La2Co2Si (R-3m)

The starting structure is a calculated one from the Alexandria database (agm005869614).

How was it computed?
r2SCAN: meta-GGA DFT (our DFT code), gave the structure
HSE06: hybrid DFT (our DFT code), relaxed for itself
PBEsol: plane-wave DFT (our DFT code), relaxed for itself
RPA@r2SCAN: random-phase approximation (VASP), at the r2SCAN geometry

Computing times, on virtual CPUs of a shared AMD EPYC server
Method | k-points | One run
r2SCAN (our DFT code) | 10×10×10 | 82 s on 1 CPU
r2SCAN (VASP) | 10×10×10 | not given
PBEsol (our DFT code) | 10×10×10 | 47 s on 1 CPU
OFR2 (VASP) | 10×10×10 | not given
r2SCAN+rVV10 (our DFT code) | 10×10×10 | 57 s on 1 CPU
HSE06 (our DFT code) | 8×8×8 | 1.7 min on 6 CPUs
RPA@r2SCAN (VASP) | n/a | not given
PBEsol+DMFT (w2dynamics) | 10×10×10 | not given
One run is the wall time to compute the 5-atom cell from scratch, at fixed geometry with those k-points, plus any analysis of its bands, orbitals and charges, which differs between methods. The RPA's time for a cell covers about twenty starts of its program, on the primitive cell and several k-meshes, which count as one run. DMFT's k-points and times are for primitive cells, which can have fewer atoms, and one run covers its bands and all the iterations of its loop.

The properties listed below are for a state with no moment on Co. The RPA's numerical error is about 5 meV per atom in a crystal with a clear gap and 15 in one without, or at times three times that, so it doesn't resolve smaller differences. Its formation energies count from magnetic elements whose own energies can be 0.1 to 0.2 eV per atom off. HSE06 tends to make a metal's bands too wide and its moments too large, so a GGA is often nearer to measurement. The density of states is a broadened average over interpolated bands, and can be 20% or more from the value at the Fermi level itself.

Where are the atoms?
Trigonal, R-3m (No. 166, hexagonal axes), with a = 3.930 Å, c = 26.183 Å
Si 3a (0, 0, 0)
Co 6c (0, 0, 0.3115)
La 6c (0, 0, 0.4223)

What does the calculation predict?
Formation energy (eV/atom): r2SCAN gives −0.329, HSE06 gives −0.188, PBEsol gives −0.431, RPA@r2SCAN gives −0.237
Volume per atom (Å³): r2SCAN gives 23.35, HSE06 gives 24.16, PBEsol gives 22.62
Density of states at E_F (states/eV per atom): r2SCAN gives 1.02, HSE06 gives 0.74, PBEsol gives 1.12
Highest phonon at Γ (cm⁻¹): PBEsol gives 395

It has no band gap in r2SCAN, and the states at the Fermi level are mainly La d and Co d. It has none in HSE06 either. Dynamical mean-field theory (PBEsol+DMFT in w2dynamics; U = 7.3 eV and J = 0.88 eV on Co d; no 4f states) describes the paramagnet at 600 K. Such results depend on U and J. The paramagnet is a Fermi liquid. It has a mass enhancement of 1.2 and no large unscreened d moment.

What is known of its stability?
At 0 K, PBEsol finds it unstable against strain.